Relaxed structures from a DFT study of Ta on Ge's site in Ge (Fd-3m)

They can include metastable forms and reference structures, such as a clean host or a free molecule. Learned potentials proposed many of the starting structures, and made any amorphous part.

A periodic cell (Ge53Ta, charge +1), relaxed in r2SCAN:
54
Lattice="8.5147 -8.5147 0 8.5147 0 8.5147 0 -8.5147 8.5147" pbc="T T T"
Ta 7.985 -9.039 1.994
Ge 7.905 -6.414 2.029
Ge 2.097 -0.611 2.026
Ge 5.013 -3.5 2.13
Ge 3.57 -4.941 3.488
Ge 9.296 -10.706 3.572
Ge 6.322 -7.728 3.574
Ge 10.657 -6.374 4.945
Ge 7.792 -9.235 5.002
Ge 4.905 -6.298 5.043
Ge 2.215 -3.605 5.043
Ge 7.839 -3.462 5.002
Ge 5.053 -0.674 5.001
Ge 9.233 -13.519 6.381
Ge 6.351 -10.675 6.371
Ge 12.11 -10.598 6.39
Ge 3.506 -7.794 6.378
Ge 9.247 -7.785 6.375
Ge 6.433 -4.922 6.39
Ge 7.827 -12.062 7.761
Ge 4.963 -9.202 7.76
Ge 10.651 -9.216 7.799
Ge 7.813 -6.381 7.799
Ge 13.526 -6.36 7.775
Ge 4.883 -3.632 7.808
Ge 10.669 -3.508 7.774
Ge 1.87 -6.645 7.86
Ge 14.981 -10.566 8.982
Ge 11.921 -13.623 9.16
Ge 6.417 -13.468 9.216
Ge 3.558 -10.613 9.215
Ge 9.227 -10.645 9.204
Ge 6.381 -7.803 9.204
Ge 12.097 -7.776 9.191
Ge 9.253 -4.936 9.191
Ge 10.623 -12.106 10.593
Ge 7.82 -9.208 10.607
Ge 13.468 -9.243 10.617
Ge 4.921 -6.408 10.596
Ge 10.655 -6.375 10.611
Ge 7.786 -3.559 10.615
Ge 14.856 -13.487 12.01
Ge 12.054 -10.686 12.012
Ge 9.239 -7.789 12.032
Ge 12.075 -16.343 12.084
Ge 9.207 -13.467 12.085
Ge 6.426 -10.604 12.074
Ge 13.463 -12.079 13.442
Ge 10.687 -9.214 13.405
Ge 7.815 -6.339 13.404
Ge 15.028 -16.266 14.938
Ge 12.065 -13.481 14.899
Ge 9.279 -10.518 14.941
Ge 8.277 -8.756 16.422

A periodic cell (Ge53Ta, charge -1, atomic moments summing to 1.2 μB), relaxed in r2SCAN:
54
Lattice="8.5147 -8.5147 0 8.5147 0 8.5147 0 -8.5147 8.5147" pbc="T T T"
Ta 8.072 -9.035 1.962
Ge 2.099 -0.617 2.043
Ge 7.883 -6.426 2.065
Ge 5.02 -3.535 2.114
Ge 6.317 -7.725 3.548
Ge 3.607 -4.99 3.516
Ge 9.313 -10.716 3.641
Ge 10.66 -6.365 4.941
Ge 7.855 -9.23 4.97
Ge 2.232 -3.642 5.037
Ge 7.835 -3.501 4.989
Ge 5.04 -0.675 5
Ge 4.913 -6.399 5.053
Ge 6.365 -10.629 6.345
Ge 9.251 -13.537 6.42
Ge 12.113 -10.623 6.404
Ge 9.239 -7.762 6.381
Ge 6.397 -4.94 6.393
Ge 3.443 -7.772 6.451
Ge 7.823 -12.034 7.74
Ge 4.952 -9.197 7.767
Ge 10.649 -9.21 7.784
Ge 7.811 -6.362 7.809
Ge 13.533 -6.343 7.762
Ge 4.907 -3.615 7.85
Ge 10.665 -3.5 7.773
Ge 1.763 -6.705 7.954
Ge 14.959 -10.536 8.998
Ge 11.902 -13.631 9.108
Ge 6.453 -13.467 9.211
Ge 3.565 -10.625 9.24
Ge 9.234 -10.642 9.21
Ge 6.376 -7.794 9.216
Ge 12.075 -7.745 9.169
Ge 9.239 -4.909 9.205
Ge 13.473 -9.209 10.547
Ge 10.64 -12.113 10.589
Ge 7.824 -9.202 10.617
Ge 4.914 -6.38 10.59
Ge 10.644 -6.36 10.608
Ge 7.819 -3.48 10.607
Ge 14.888 -13.453 11.983
Ge 12.072 -10.65 11.981
Ge 12.076 -16.343 12.08
Ge 9.194 -13.478 12.068
Ge 6.419 -10.617 12.069
Ge 9.244 -7.787 12.051
Ge 13.481 -12.048 13.415
Ge 10.691 -9.227 13.428
Ge 7.809 -6.328 13.417
Ge 15.018 -16.287 14.93
Ge 12.08 -13.454 14.882
Ge 9.238 -10.555 14.916
Ge 8.225 -8.835 16.372

A periodic cell (Ge53Ta, charge -3), relaxed in r2SCAN:
54
Lattice="8.5147 -8.5147 0 8.5147 0 8.5147 0 -8.5147 8.5147" pbc="T T T"
Ta 7.897 -9.12 2.101
Ge 4.992 -3.555 2.117
Ge 1.981 -0.705 2.08
Ge 6.481 -7.404 3.329
Ge 3.642 -5.035 3.567
Ge 9.414 -10.851 3.734
Ge 7.836 -9.357 4.849
Ge 10.607 -6.393 4.909
Ge 5.018 -6.422 5.032
Ge 7.849 -3.53 4.963
Ge 5.001 -0.68 4.985
Ge 2.304 -3.712 5.131
Ge 6.367 -10.629 6.344
Ge 9.176 -7.839 6.317
Ge 6.405 -4.909 6.417
Ge 9.207 -13.55 6.457
Ge 12.136 -10.626 6.455
Ge 3.468 -7.739 6.467
Ge 13.5 -6.342 7.737
Ge 7.775 -12.038 7.764
Ge 4.932 -9.225 7.767
Ge 10.622 -9.205 7.781
Ge 7.811 -6.382 7.796
Ge 10.638 -3.525 7.757
Ge 4.986 -3.537 7.909
Ge 1.673 -6.687 8.028
Ge 14.954 -10.37 9.012
Ge 11.93 -13.576 9.108
Ge 6.436 -13.515 9.227
Ge 9.232 -10.656 9.222
Ge 3.516 -10.646 9.25
Ge 6.357 -7.803 9.216
Ge 12.044 -7.732 9.166
Ge 9.21 -4.904 9.232
Ge 8.28 -14.973 10.099
Ge 10.682 -12.075 10.63
Ge 7.814 -9.21 10.629
Ge 13.455 -9.056 10.612
Ge 4.893 -6.378 10.601
Ge 10.637 -6.342 10.626
Ge 7.87 -3.47 10.704
Ge 12.022 -16.377 12.039
Ge 9.173 -13.52 11.981
Ge 14.879 -13.456 11.991
Ge 12.095 -10.586 11.995
Ge 6.397 -10.637 12.078
Ge 9.238 -7.785 12.072
Ge 13.464 -12.043 13.422
Ge 7.773 -6.341 13.44
Ge 10.699 -9.218 13.464
Ge 12.038 -13.474 14.847
Ge 14.985 -16.321 14.949
Ge 9.22 -10.55 14.925
Ge 8.3 -8.746 16.405

A periodic cell (Ge53Ta, charge -3, atomic moments summing to 1.2 μB), relaxed in r2SCAN:
54
Lattice="8.5147 -8.5147 0 8.5147 0 8.5147 0 -8.5147 8.5147" pbc="T T T"
Ta 7.883 -9.088 2
Ge 4.984 -3.552 2.123
Ge 2.006 -0.683 2.063
Ge 6.427 -7.559 3.466
Ge 3.585 -4.992 3.574
Ge 9.409 -10.768 3.658
Ge 7.888 -9.232 4.902
Ge 10.659 -6.365 4.911
Ge 4.937 -6.405 5.05
Ge 7.843 -3.533 4.968
Ge 4.991 -0.694 4.986
Ge 2.192 -3.689 5.13
Ge 6.395 -10.589 6.321
Ge 12.114 -10.655 6.442
Ge 9.256 -7.789 6.36
Ge 6.406 -4.94 6.402
Ge 9.193 -13.582 6.485
Ge 3.425 -7.762 6.487
Ge 13.521 -6.343 7.74
Ge 10.669 -3.515 7.748
Ge 7.777 -12.03 7.754
Ge 4.94 -9.219 7.764
Ge 10.662 -9.2 7.806
Ge 7.831 -6.376 7.805
Ge 4.965 -3.589 7.883
Ge 1.641 -6.73 8.066
Ge 14.924 -10.442 8.994
Ge 11.914 -13.605 9.112
Ge 6.437 -13.496 9.23
Ge 9.237 -10.653 9.215
Ge 6.367 -7.798 9.216
Ge 12.084 -7.734 9.192
Ge 9.256 -4.908 9.22
Ge 3.533 -10.635 9.255
Ge 8.185 -14.979 10.211
Ge 10.678 -12.083 10.622
Ge 7.817 -9.214 10.628
Ge 13.478 -9.122 10.586
Ge 4.907 -6.371 10.607
Ge 10.648 -6.357 10.623
Ge 7.879 -3.465 10.618
Ge 12.039 -16.375 12.04
Ge 9.19 -13.51 12.002
Ge 14.907 -13.434 11.963
Ge 12.091 -10.593 11.982
Ge 6.397 -10.639 12.077
Ge 9.232 -7.783 12.071
Ge 13.499 -12.021 13.401
Ge 7.767 -6.334 13.433
Ge 10.685 -9.225 13.454
Ge 12.087 -13.45 14.848
Ge 14.979 -16.324 14.928
Ge 9.225 -10.561 14.925
Ge 8.269 -8.767 16.386

A periodic cell (Ge53Ta, charge -2, atomic moments summing to 0.6 μB), relaxed in r2SCAN:
54
Lattice="8.5147 -8.5147 0 8.5147 0 8.5147 0 -8.5147 8.5147" pbc="T T T"
Ta 7.946 -9.118 2.055
Ge 5.011 -3.563 2.12
Ge 2.019 -0.687 2.066
Ge 6.405 -7.561 3.432
Ge 3.616 -5.009 3.56
Ge 9.372 -10.814 3.673
Ge 7.861 -9.275 4.906
Ge 10.646 -6.375 4.912
Ge 7.84 -3.526 4.97
Ge 5.01 -0.686 4.98
Ge 4.96 -6.407 5.067
Ge 2.26 -3.68 5.117
Ge 6.361 -10.605 6.332
Ge 9.228 -7.793 6.349
Ge 9.194 -13.543 6.44
Ge 12.13 -10.621 6.439
Ge 6.405 -4.92 6.412
Ge 3.428 -7.76 6.479
Ge 7.781 -12.024 7.749
Ge 13.517 -6.341 7.737
Ge 4.928 -9.213 7.773
Ge 10.645 -9.198 7.794
Ge 7.814 -6.379 7.8
Ge 10.654 -3.521 7.758
Ge 4.967 -3.562 7.889
Ge 1.664 -6.678 8.024
Ge 14.964 -10.426 9.02
Ge 11.92 -13.583 9.106
Ge 6.452 -13.508 9.215
Ge 3.54 -10.655 9.25
Ge 9.23 -10.645 9.211
Ge 6.362 -7.8 9.213
Ge 12.073 -7.729 9.175
Ge 9.238 -4.921 9.216
Ge 8.202 -14.975 10.245
Ge 10.671 -12.075 10.612
Ge 7.815 -9.206 10.623
Ge 13.448 -9.116 10.599
Ge 4.896 -6.376 10.59
Ge 10.647 -6.354 10.624
Ge 7.864 -3.505 10.651
Ge 12.043 -16.369 12.041
Ge 9.203 -13.493 12.011
Ge 14.872 -13.455 11.977
Ge 12.076 -10.604 11.993
Ge 6.407 -10.635 12.072
Ge 9.234 -7.782 12.065
Ge 13.472 -12.034 13.411
Ge 7.77 -6.336 13.424
Ge 10.679 -9.222 13.455
Ge 14.989 -16.313 14.935
Ge 12.065 -13.461 14.855
Ge 9.226 -10.56 14.928
Ge 8.289 -8.759 16.389

A periodic cell (Ge53Ta, atomic moments summing to 0.6 μB), relaxed in r2SCAN:
54
Lattice="8.5147 -8.5147 0 8.5147 0 8.5147 0 -8.5147 8.5147" pbc="T T T"
Ta 7.988 -9.037 2.033
Ge 7.908 -6.433 2.026
Ge 2.083 -0.594 2.013
Ge 5.004 -3.508 2.13
Ge 3.568 -4.942 3.514
Ge 9.312 -10.733 3.572
Ge 6.294 -7.714 3.588
Ge 10.653 -6.377 4.929
Ge 7.796 -9.231 4.979
Ge 7.839 -3.473 5.003
Ge 5.041 -0.674 5.003
Ge 4.906 -6.298 5.069
Ge 2.21 -3.6 5.064
Ge 9.23 -13.541 6.392
Ge 6.36 -10.671 6.358
Ge 12.123 -10.611 6.412
Ge 3.487 -7.801 6.388
Ge 9.244 -7.785 6.37
Ge 6.417 -4.904 6.415
Ge 7.819 -12.069 7.761
Ge 4.96 -9.211 7.758
Ge 10.653 -9.215 7.797
Ge 7.813 -6.377 7.796
Ge 13.525 -6.36 7.764
Ge 10.67 -3.51 7.763
Ge 1.824 -6.696 7.884
Ge 4.913 -3.597 7.868
Ge 15.031 -10.518 8.976
Ge 11.914 -13.631 9.119
Ge 6.412 -13.477 9.227
Ge 3.549 -10.617 9.224
Ge 9.226 -10.65 9.203
Ge 6.377 -7.803 9.202
Ge 12.097 -7.771 9.19
Ge 9.26 -4.936 9.188
Ge 10.631 -12.118 10.581
Ge 7.819 -9.209 10.608
Ge 13.481 -9.212 10.615
Ge 4.913 -6.397 10.583
Ge 10.659 -6.371 10.614
Ge 7.813 -3.549 10.602
Ge 14.865 -13.479 11.984
Ge 12.063 -10.681 11.985
Ge 9.239 -7.79 12.038
Ge 12.075 -16.346 12.069
Ge 9.198 -13.469 12.07
Ge 6.42 -10.609 12.076
Ge 13.469 -12.076 13.423
Ge 10.686 -9.233 13.403
Ge 7.798 -6.34 13.404
Ge 15.026 -16.282 14.943
Ge 12.067 -13.48 14.883
Ge 9.263 -10.521 14.946
Ge 8.32 -8.712 16.418

A periodic cell (Ge53Ta, atomic moments summing to 0.6 μB), relaxed in r2SCAN:
54
Lattice="8.5147 -8.5147 0 8.5147 0 8.5147 0 -8.5147 8.5147" pbc="T T T"
Ge 7.848 -6.527 1.983
Ge 2.014 -0.658 2.018
Ge 4.91 -3.606 2.121
Ge 9.245 -10.657 3.547
Ge 6.362 -7.781 3.541
Ge 3.494 -5.017 3.555
Ge 7.779 -9.24 4.916
Ge 4.869 -6.44 4.998
Ge 10.643 -6.386 4.978
Ge 2.073 -3.641 4.997
Ge 7.702 -3.515 5.048
Ge 5.004 -0.817 5.053
Ge 9.174 -13.625 6.434
Ge 12.011 -10.72 6.406
Ge 6.369 -10.649 6.36
Ge 3.393 -7.846 6.433
Ge 9.188 -7.833 6.36
Ge 6.306 -5.013 6.402
Ge 7.76 -12.116 7.75
Ge 13.468 -6.406 7.745
Ge 4.905 -9.257 7.753
Ge 10.617 -9.244 7.787
Ge 7.779 -6.404 7.789
Ge 10.613 -3.545 7.753
Ge 8.076 -0.417 7.85
Ge 1.56 -6.942 7.922
Ge 5.006 -3.508 7.856
Ge 11.924 -13.607 8.981
Ge 15.034 -10.497 9.113
Ge 6.369 -13.524 9.211
Ge 3.507 -10.654 9.219
Ge 9.17 -10.687 9.176
Ge 6.334 -7.848 9.181
Ge 12.053 -7.814 9.19
Ge 9.205 -4.965 9.193
Ta 10.468 -15.074 10.558
Ge 10.625 -12.061 10.595
Ge 7.773 -9.249 10.604
Ge 13.518 -9.215 10.575
Ge 4.96 -6.4 10.61
Ge 10.608 -6.412 10.597
Ge 7.807 -3.494 10.575
Ge 14.892 -13.445 11.979
Ge 6.35 -10.683 12.013
Ge 12.083 -10.644 11.976
Ge 9.19 -7.83 12.03
Ge 12.149 -16.409 12.099
Ge 9.128 -13.399 12.076
Ge 13.481 -12.05 13.411
Ge 10.634 -9.273 13.399
Ge 7.748 -6.382 13.396
Ge 14.931 -16.331 14.882
Ge 12.076 -13.453 14.863
Ge 9.2 -10.599 14.89

A periodic cell (Ge127Ta, charge +1), relaxed in r2SCAN:
128
Lattice="11.353 -11.353 0 11.353 0 11.353 0 -11.353 11.353" pbc="T T T"
Ta 10.784 -11.92 1.994
Ge 10.742 -9.305 2.016
Ge 2.047 -0.609 2.012
Ge 7.835 -6.379 2.125
Ge 4.975 -3.516 2.124
Ge 6.384 -7.787 3.515
Ge 3.567 -4.968 3.514
Ge 12.092 -13.557 3.61
Ge 9.147 -10.612 3.612
Ge 10.612 -12.092 5.035
Ge 13.478 -9.228 4.952
Ge 7.747 -9.142 5.039
Ge 4.974 -6.378 4.963
Ge 10.648 -6.363 4.973
Ge 2.21 -3.605 5.037
Ge 7.821 -3.532 4.976
Ge 4.99 -0.705 4.973
Ge 12.045 -16.334 6.394
Ge 9.18 -13.526 6.414
Ge 14.931 -13.457 6.412
Ge 6.372 -10.66 6.394
Ge 12.071 -10.636 6.393
Ge 3.552 -7.801 6.371
Ge 9.25 -7.774 6.412
Ge 6.397 -4.957 6.382
Ge 10.643 -14.913 7.814
Ge 7.793 -12.063 7.814
Ge 13.48 -12.063 7.816
Ge 4.958 -9.218 7.801
Ge 10.643 -9.226 7.815
Ge 16.324 -9.221 7.807
Ge 2.134 -6.397 7.802
Ge 7.796 -6.369 7.823
Ge 13.485 -6.383 7.807
Ge 4.983 -3.558 7.822
Ge 10.678 -3.466 7.852
Ge 7.885 -0.676 7.85
Ge 12.096 -19.191 9.219
Ge 9.217 -16.337 9.228
Ge 14.9 -16.331 9.226
Ge 6.369 -13.489 9.227
Ge 12.061 -13.487 9.227
Ge 17.757 -13.446 9.212
Ge 3.517 -10.61 9.215
Ge 9.219 -10.645 9.228
Ge 14.904 -10.636 9.231
Ge 6.376 -7.805 9.226
Ge 12.07 -7.802 9.23
Ge 9.262 -4.948 9.213
Ge 10.666 -17.755 10.612
Ge 7.805 -14.902 10.632
Ge 13.478 -14.912 10.638
Ge 10.638 -12.068 10.638
Ge 16.32 -12.064 10.642
Ge 4.951 -12.039 10.609
Ge 7.794 -9.228 10.639
Ge 13.482 -9.224 10.644
Ge 19.193 -9.226 10.635
Ge 10.643 -6.385 10.643
Ge 16.327 -6.379 10.638
Ge 7.767 -3.585 10.605
Ge 13.482 -3.515 10.636
Ge 1.864 -9.493 10.676
Ge 4.898 -6.454 10.652
Ge 14.754 -19.304 11.992
Ge 20.601 -13.458 11.967
Ge 9.26 -19.173 12.061
Ge 17.7 -16.359 12.06
Ge 6.391 -16.315 12.061
Ge 12.056 -16.335 12.058
Ge 9.219 -13.486 12.061
Ge 14.896 -13.486 12.056
Ge 3.534 -13.445 12.06
Ge 6.369 -10.649 12.058
Ge 12.059 -10.647 12.058
Ge 17.755 -10.641 12.052
Ge 9.219 -7.809 12.055
Ge 14.907 -7.799 12.054
Ge 12.068 -4.952 12.052
Ge 13.459 -17.793 13.447
Ge 4.913 -9.245 13.447
Ge 10.647 -14.902 13.467
Ge 16.291 -14.929 13.467
Ge 7.803 -12.059 13.467
Ge 13.479 -12.067 13.47
Ge 19.1 -12.1 13.513
Ge 10.639 -9.226 13.47
Ge 16.322 -9.229 13.469
Ge 7.777 -6.414 13.466
Ge 13.478 -6.385 13.47
Ge 10.605 -3.605 13.511
Ge 14.871 -22.032 14.896
Ge 12.028 -19.188 14.896
Ge 17.696 -19.188 14.881
Ge 14.871 -16.364 14.88
Ge 20.525 -16.356 14.921
Ge 9.232 -16.306 14.909
Ge 6.4 -13.473 14.909
Ge 12.061 -13.486 14.896
Ge 17.702 -13.533 14.922
Ge 9.22 -10.644 14.895
Ge 14.901 -10.644 14.889
Ge 12.061 -7.805 14.889
Ge 16.301 -17.758 16.306
Ge 13.481 -14.915 16.297
Ge 19.122 -14.936 16.337
Ge 10.652 -12.054 16.307
Ge 16.313 -12.061 16.306
Ge 7.792 -9.225 16.298
Ge 13.485 -9.221 16.303
Ge 10.643 -6.392 16.306
Ge 14.891 -19.169 17.744
Ge 20.561 -19.154 17.715
Ge 14.906 -13.499 17.713
Ge 12.069 -10.638 17.729
Ge 17.768 -21.989 17.77
Ge 17.707 -16.352 17.756
Ge 12.071 -16.291 17.771
Ge 9.244 -13.462 17.751
Ge 13.524 -12.056 19.113
Ge 10.651 -9.185 19.116
Ge 19.153 -17.751 19.153
Ge 16.308 -14.907 19.153
Ge 20.708 -21.961 20.636
Ge 17.745 -19.167 20.591
Ge 14.892 -16.315 20.59
Ge 12.103 -13.35 20.637
Ge 11.127 -11.582 22.129

A periodic cell (Ge127Ta, charge -1, atomic moments summing to 1.2 μB), relaxed in r2SCAN:
128
Lattice="11.353 -11.353 0 11.353 0 11.353 0 -11.353 11.353" pbc="T T T"
Ta 10.841 -11.92 1.988
Ge 10.766 -9.317 2.012
Ge 2.065 -0.581 1.98
Ge 7.834 -6.398 2.124
Ge 4.976 -3.535 2.121
Ge 6.389 -7.8 3.539
Ge 3.571 -4.979 3.533
Ge 12.134 -13.549 3.608
Ge 9.17 -10.572 3.591
Ge 13.489 -9.226 4.946
Ge 10.65 -12.06 5.004
Ge 7.748 -9.197 5.032
Ge 4.973 -6.394 4.972
Ge 10.654 -6.387 4.968
Ge 2.187 -3.611 5.029
Ge 7.816 -3.547 4.979
Ge 4.981 -0.706 4.968
Ge 12.058 -16.353 6.411
Ge 9.212 -13.499 6.386
Ge 14.926 -13.473 6.408
Ge 6.356 -10.661 6.418
Ge 12.083 -10.628 6.393
Ge 3.55 -7.811 6.397
Ge 9.234 -7.795 6.404
Ge 6.392 -4.97 6.395
Ge 10.645 -14.908 7.803
Ge 7.803 -12.073 7.807
Ge 13.486 -12.063 7.812
Ge 4.933 -9.247 7.837
Ge 10.649 -9.226 7.812
Ge 16.331 -9.225 7.802
Ge 2.118 -6.424 7.834
Ge 7.799 -6.39 7.822
Ge 13.491 -6.387 7.804
Ge 4.976 -3.561 7.823
Ge 10.669 -3.509 7.837
Ge 7.861 -0.69 7.844
Ge 9.232 -16.337 9.226
Ge 14.905 -16.345 9.233
Ge 6.382 -13.492 9.228
Ge 12.069 -13.492 9.228
Ge 17.756 -13.473 9.224
Ge 9.224 -10.65 9.228
Ge 14.914 -10.643 9.23
Ge 6.367 -7.813 9.234
Ge 12.071 -7.804 9.231
Ge 9.241 -4.964 9.222
Ge 12.115 -19.237 9.276
Ge 3.48 -10.607 9.275
Ge 10.665 -17.768 10.615
Ge 7.811 -14.911 10.635
Ge 13.483 -14.921 10.641
Ge 4.955 -12.055 10.613
Ge 10.645 -12.072 10.64
Ge 16.334 -12.064 10.645
Ge 7.796 -9.232 10.64
Ge 13.489 -9.228 10.642
Ge 19.2 -9.219 10.63
Ge 10.652 -6.384 10.645
Ge 16.33 -6.386 10.635
Ge 7.779 -3.585 10.636
Ge 13.493 -3.522 10.631
Ge 4.906 -6.456 10.674
Ge 11.042 -0.337 10.748
Ge 1.824 -9.544 10.803
Ge 20.612 -13.445 11.932
Ge 14.769 -19.302 11.979
Ge 17.761 -10.624 12.047
Ge 9.272 -19.184 12.079
Ge 17.708 -16.359 12.061
Ge 6.396 -16.329 12.067
Ge 12.062 -16.347 12.062
Ge 3.542 -13.455 12.072
Ge 9.226 -13.493 12.066
Ge 14.905 -13.49 12.056
Ge 6.37 -10.653 12.063
Ge 12.068 -10.65 12.063
Ge 9.226 -7.811 12.058
Ge 14.911 -7.806 12.061
Ge 12.082 -4.952 12.051
Ge 13.48 -17.799 13.451
Ge 10.652 -14.913 13.475
Ge 16.31 -14.92 13.475
Ge 7.804 -12.066 13.472
Ge 13.488 -12.073 13.476
Ge 19.141 -12.074 13.466
Ge 4.923 -9.234 13.454
Ge 10.645 -9.229 13.476
Ge 16.327 -9.229 13.474
Ge 7.794 -6.404 13.474
Ge 13.485 -6.386 13.47
Ge 10.639 -3.566 13.467
Ge 14.88 -22.035 14.888
Ge 12.03 -19.192 14.887
Ge 17.716 -19.183 14.882
Ge 14.882 -16.355 14.878
Ge 9.231 -16.321 14.912
Ge 20.567 -16.328 14.893
Ge 6.397 -13.486 14.912
Ge 12.064 -13.49 14.903
Ge 17.739 -13.502 14.897
Ge 9.228 -10.655 14.901
Ge 14.905 -10.646 14.899
Ge 12.07 -7.808 14.897
Ge 16.317 -17.75 16.304
Ge 13.484 -14.923 16.304
Ge 19.15 -14.917 16.315
Ge 10.655 -12.062 16.322
Ge 16.324 -12.073 16.307
Ge 7.799 -9.229 16.304
Ge 13.485 -9.229 16.32
Ge 10.643 -6.389 16.306
Ge 14.902 -19.167 17.737
Ge 20.574 -19.162 17.723
Ge 17.731 -16.335 17.738
Ge 14.902 -13.495 17.719
Ge 17.765 -22.004 17.761
Ge 12.063 -16.312 17.76
Ge 9.236 -13.477 17.756
Ge 12.07 -10.646 17.754
Ge 19.161 -17.745 19.147
Ge 16.32 -14.905 19.146
Ge 13.517 -12.07 19.146
Ge 10.649 -9.197 19.147
Ge 20.674 -21.996 20.629
Ge 17.753 -19.166 20.584
Ge 14.904 -16.316 20.584
Ge 12.071 -13.407 20.621

A periodic cell (Ge127Ta, charge -2, atomic moments summing to 0.6 μB), relaxed in r2SCAN:
128
Lattice="11.353 -11.353 0 11.353 0 11.353 0 -11.353 11.353" pbc="T T T"
Ge 10.98 -9.328 1.81
Ta 10.763 -11.916 2.004
Ge 2.007 -0.584 2.008
Ge 7.849 -6.404 2.109
Ge 4.978 -3.536 2.119
Ge 9.192 -10.573 3.527
Ge 6.408 -7.803 3.534
Ge 3.589 -4.987 3.541
Ge 12.147 -13.567 3.605
Ge 13.495 -9.222 4.934
Ge 10.673 -6.399 4.946
Ge 10.675 -12.083 4.982
Ge 7.796 -9.202 4.999
Ge 4.99 -6.406 4.978
Ge 2.199 -3.618 5.032
Ge 7.828 -3.546 4.975
Ge 4.98 -0.702 4.956
Ge 12.066 -16.356 6.415
Ge 9.223 -13.491 6.375
Ge 14.94 -13.476 6.408
Ge 6.374 -10.655 6.402
Ge 12.091 -10.637 6.374
Ge 3.557 -7.818 6.403
Ge 9.252 -7.793 6.397
Ge 6.406 -4.969 6.395
Ge 10.646 -14.903 7.796
Ge 7.807 -12.073 7.801
Ge 13.493 -12.062 7.804
Ge 4.934 -9.259 7.846
Ge 10.661 -9.233 7.802
Ge 16.337 -9.224 7.801
Ge 2.122 -6.429 7.841
Ge 7.815 -6.391 7.82
Ge 13.495 -6.386 7.802
Ge 4.992 -3.556 7.827
Ge 10.685 -3.515 7.837
Ge 7.863 -0.684 7.842
Ge 9.229 -16.318 9.222
Ge 14.914 -16.342 9.233
Ge 6.375 -13.475 9.234
Ge 12.072 -13.487 9.224
Ge 17.774 -13.473 9.233
Ge 9.228 -10.646 9.223
Ge 14.917 -10.647 9.227
Ge 6.371 -7.808 9.23
Ge 12.077 -7.809 9.23
Ge 9.253 -4.962 9.226
Ge 12.088 -19.223 9.277
Ge 3.452 -10.601 9.307
Ge 10.646 -17.749 10.615
Ge 7.807 -14.9 10.635
Ge 13.487 -14.917 10.64
Ge 4.936 -12.055 10.633
Ge 10.65 -12.066 10.637
Ge 16.34 -12.061 10.644
Ge 7.797 -9.232 10.64
Ge 13.498 -9.228 10.642
Ge 19.207 -9.219 10.626
Ge 10.661 -6.384 10.648
Ge 16.338 -6.386 10.635
Ge 13.5 -3.526 10.63
Ge 4.922 -6.444 10.68
Ge 7.822 -3.56 10.651
Ge 1.756 -9.516 10.843
Ge 14.775 -19.28 11.979
Ge 20.624 -13.403 11.955
Ge 17.76 -10.618 12.045
Ge 9.297 -19.202 12.08
Ge 6.403 -16.326 12.07
Ge 12.069 -16.347 12.062
Ge 17.729 -16.342 12.057
Ge 3.517 -13.454 12.102
Ge 9.231 -13.486 12.066
Ge 14.91 -13.488 12.057
Ge 6.368 -10.649 12.065
Ge 12.072 -10.648 12.065
Ge 9.227 -7.81 12.058
Ge 14.914 -7.802 12.068
Ge 12.094 -4.952 12.057
Ge 13.499 -17.777 13.464
Ge 10.659 -14.91 13.473
Ge 16.319 -14.916 13.477
Ge 7.809 -12.059 13.474
Ge 13.493 -12.069 13.481
Ge 19.098 -12.073 13.46
Ge 4.923 -9.223 13.455
Ge 10.65 -9.226 13.478
Ge 16.333 -9.225 13.472
Ge 7.801 -6.397 13.478
Ge 13.493 -6.385 13.475
Ge 10.667 -3.574 13.479
Ge 14.873 -22.038 14.874
Ge 12.044 -19.204 14.855
Ge 17.722 -19.179 14.882
Ge 9.239 -16.325 14.907
Ge 14.895 -16.339 14.885
Ge 20.578 -16.323 14.893
Ge 6.403 -13.486 14.909
Ge 12.068 -13.487 14.907
Ge 17.732 -13.497 14.902
Ge 9.235 -10.65 14.906
Ge 14.911 -10.642 14.903
Ge 12.075 -7.808 14.901
Ge 16.321 -17.747 16.307
Ge 13.494 -14.912 16.313
Ge 19.155 -14.913 16.31
Ge 10.661 -12.059 16.33
Ge 16.321 -12.075 16.317
Ge 7.802 -9.225 16.306
Ge 13.485 -9.233 16.327
Ge 10.645 -6.387 16.309
Ge 14.903 -19.171 17.736
Ge 20.578 -19.16 17.725
Ge 12.066 -16.316 17.748
Ge 17.738 -16.33 17.737
Ge 14.9 -13.482 17.741
Ge 17.766 -22.007 17.753
Ge 9.244 -13.48 17.762
Ge 12.07 -10.644 17.772
Ge 19.165 -17.741 19.148
Ge 16.327 -14.902 19.15
Ge 13.502 -12.077 19.173
Ge 10.63 -9.204 19.157
Ge 20.678 -22.017 20.649
Ge 17.762 -19.167 20.585
Ge 14.91 -16.317 20.586
Ge 12.055 -13.414 20.65
Ge 11.139 -11.598 22.098
